Relaxed structures: Sr2AuP

In Sr2AuP, a fraction x of the Sr atoms was replaced by Ca. Every composition used one cell of 8 atoms with 4 of these sites, and the atoms and the lattice relaxed.

Sr2AuP (started in R3m), relaxed in PBEsol+D3(BJ) (GPAW):
{"group": "Cm", "cell": {"a": 7.491, "b": 4.326, "c": 7.606, "beta": 109.16}, "sites": [["Au", "2a", 0.0697, 0.5, 0.7091], ["P", "2a", 0.4059, 0, 0.2175], ["Sr", "2a", 0.3099, 0.5, 0.4296], ["Sr", "2a", 0.4995, 0.5, 0.9985]]}

Sr2AuP (R3m), relaxed in r2SCAN+rVV10 (our DFT code):
{"group": "R3m", "cell": {"a": 4.413, "c": 22.188}, "sites": [["Au", "3a", 0, 0, 0.5704], ["P", "3a", 0, 0, 0.4054], ["Sr", "3a", 0, 0, 0.0007], ["Sr", "3a", 0, 0, 0.8084]]}

Sr3CaAu2P2 (Cm), relaxed in PBEsol (our DFT code) (doubtful: it relaxed to a cell whose proportions differ from the given one's by over 8%):
{"group": "Cm", "cell": {"a": 14.661, "b": 4.329, "c": 7.481, "beta": 99.47}, "sites": [["Au", "2a", 0.136, 0.5, 0.1924], ["Au", "2a", 0.1441, 0, 0.7305], ["Ca", "2a", 0.4923, 0.5, 0.9959], ["P", "2a", 0.3958, 0, 0.8023], ["P", "2a", 0.3973, 0.5, 0.2965], ["Sr", "2a", 0.0049, 0.5, 0.502], ["Sr", "2a", 0.2869, 0, 0.1003], ["Sr", "2a", 0.288, 0.5, 0.5952]]}

Sr3CaAu2P2 (Cm), relaxed in r2SCAN (our DFT code):
{"group": "Cm", "cell": {"a": 14.952, "b": 4.379, "c": 7.578, "beta": 99.4}, "sites": [["Au", "2a", 0.3574, 0.5, 0.2718], ["Au", "2a", 0.3639, 0, 0.8057], ["Ca", "2a", 0.009, 0, 0.0029], ["P", "2a", 0.1026, 0.5, 0.1967], ["P", "2a", 0.1033, 0, 0.704], ["Sr", "2a", 0.2099, 0, 0.403], ["Sr", "2a", 0.212, 0.5, 0.9008], ["Sr", "2a", 0.4966, 0, 0.4999]]}

SrCaAuP (Cm), relaxed in PBEsol (our DFT code) (doubtful: it relaxed to a cell whose proportions differ from the given one's by over 8%):
{"group": "Cm", "cell": {"a": 14.209, "b": 4.3, "c": 7.433, "beta": 99.12}, "sites": [["Au", "2a", 0.1276, 0, 0.6894], ["Au", "2a", 0.1644, 0.5, 0.2298], ["Ca", "2a", 0.2924, 0, 0.0827], ["Ca", "2a", 0.4872, 0, 0.4817], ["P", "2a", 0.3771, 0.5, 0.2918], ["P", "2a", 0.4027, 0, 0.8024], ["Sr", "2a", 0.0104, 0, 0.0187], ["Sr", "2a", 0.2834, 0.5, 0.6186]]}

SrCaAuP (Cm), relaxed in r2SCAN (our DFT code):
{"group": "Cm", "cell": {"a": 14.743, "b": 4.322, "c": 7.506, "beta": 99.17}, "sites": [["Au", "2a", 0.3455, 0, 0.7842], ["Au", "2a", 0.3674, 0.5, 0.3042], ["Ca", "2a", 0.012, 0.5, 0.5051], ["Ca", "2a", 0.2024, 0.5, 0.9032], ["P", "2a", 0.1051, 0.5, 0.1987], ["P", "2a", 0.1112, 0, 0.7016], ["Sr", "2a", 0.2166, 0, 0.3945], ["Sr", "2a", 0.4945, 0.5, 0.9934]]}

SrCaAuP (Cm), relaxed in PBEsol+D3(BJ) (GPAW):
{"group": "Cm", "cell": {"a": 13.819, "b": 4.251, "c": 7.34, "beta": 99.07}, "sites": [["Au", "2a", 0.1239, 0, 0.6884], ["Au", "2a", 0.1666, 0.5, 0.2389], ["Ca", "2a", 0.2888, 0, 0.0712], ["Ca", "2a", 0.4877, 0, 0.472], ["P", "2a", 0.3708, 0.5, 0.2876], ["P", "2a", 0.4098, 0, 0.8023], ["Sr", "2a", 0.014, 0, 0.028], ["Sr", "2a", 0.2837, 0.5, 0.6268]]}

SrCaAuP (Cm), relaxed in r2SCAN+rVV10 (our DFT code):
{"group": "Cm", "cell": {"a": 14.568, "b": 4.306, "c": 7.461, "beta": 99.18}, "sites": [["Au", "2a", 0.3445, 0, 0.7798], ["Au", "2a", 0.3678, 0.5, 0.3051], ["Ca", "2a", 0.0113, 0.5, 0.5084], ["Ca", "2a", 0.2045, 0.5, 0.9067], ["P", "2a", 0.1032, 0.5, 0.1986], ["P", "2a", 0.1135, 0, 0.7034], ["Sr", "2a", 0.2169, 0, 0.3921], ["Sr", "2a", 0.4929, 0.5, 0.9908]]}

SrCa3Au2P2 (Cm), relaxed in PBEsol (our DFT code) (doubtful: it relaxed to a cell whose proportions differ from the given one's by over 8%):
{"group": "Cm", "cell": {"a": 14.069, "b": 4.229, "c": 7.336, "beta": 100.05}, "sites": [["Au", "2a", 0.3479, 0, 0.7882], ["Au", "2a", 0.3707, 0.5, 0.2831], ["Ca", "2a", 0.0066, 0.5, 0.515], ["Ca", "2a", 0.2083, 0.5, 0.9181], ["Ca", "2a", 0.4977, 0.5, 0.9851], ["P", "2a", 0.0927, 0.5, 0.1949], ["P", "2a", 0.115, 0, 0.7097], ["Sr", "2a", 0.2159, 0, 0.3908]]}

SrCa3Au2P2 (Cm), relaxed in r2SCAN (our DFT code):
{"group": "Cm", "cell": {"a": 14.525, "b": 4.264, "c": 7.386, "beta": 100.07}, "sites": [["Au", "2a", 0.3556, 0, 0.801], ["Au", "2a", 0.3647, 0.5, 0.2747], ["Ca", "2a", 0.0024, 0, 0.9964], ["Ca", "2a", 0.0056, 0.5, 0.503], ["Ca", "2a", 0.204, 0.5, 0.9064], ["P", "2a", 0.1004, 0.5, 0.1969], ["P", "2a", 0.1058, 0, 0.7048], ["Sr", "2a", 0.2162, 0, 0.4017]]}

Ca2AuP (Cm), relaxed in HSE06 (our DFT code):
{"group": "Cm", "cell": {"a": 7.326, "b": 4.229, "c": 7.527, "beta": 108.92}, "sites": [["Au", "2a", 0.4298, 0, 0.2894], ["Ca", "2a", 0.1952, 0, 0.5854], ["Ca", "2a", 0.4959, 0.5, 0.9878], ["P", "2a", 0.0942, 0.5, 0.7826]]}

Ca2AuP (started in Cm), relaxed in PBEsol (our DFT code) (doubtful: it relaxed to a cell whose proportions differ from the given one's by over 8%):
{"group": "R3m", "cell": {"a": 4.173, "c": 20.638}, "sites": [["Au", "3a", 0, 0, 0.4307], ["Ca", "3a", 0, 0, 0.1926], ["Ca", "3a", 0, 0, 0.998], ["P", "3a", 0, 0, 0.5939]]}

Ca2AuP (Cm), relaxed in r2SCAN (our DFT code):
{"group": "Cm", "cell": {"a": 7.294, "b": 4.21, "c": 7.436, "beta": 109.09}, "sites": [["Au", "2a", 0.4296, 0, 0.289], ["Ca", "2a", 0.1938, 0, 0.5813], ["Ca", "2a", 0.4973, 0.5, 0.9919], ["P", "2a", 0.0944, 0.5, 0.7831]]}

Ca2AuP (Cm), relaxed in PBEsol+D3(BJ) (GPAW):
{"group": "Cm", "cell": {"a": 7.134, "b": 4.119, "c": 7.157, "beta": 109.37}, "sites": [["Au", "2a", 0.0696, 0.5, 0.7085], ["Ca", "2a", 0.0011, 0, 0.0031], ["Ca", "2a", 0.3082, 0.5, 0.4249], ["P", "2a", 0.406, 0, 0.2182]]}

Ca2AuP (started in Cm), relaxed in r2SCAN+rVV10 (our DFT code):
{"group": "R3m", "cell": {"a": 4.192, "c": 20.891}, "sites": [["Au", "3a", 0, 0, 0.4298], ["Ca", "3a", 0, 0, 0.1931], ["Ca", "3a", 0, 0, 0.9979], ["P", "3a", 0, 0, 0.5944]]}
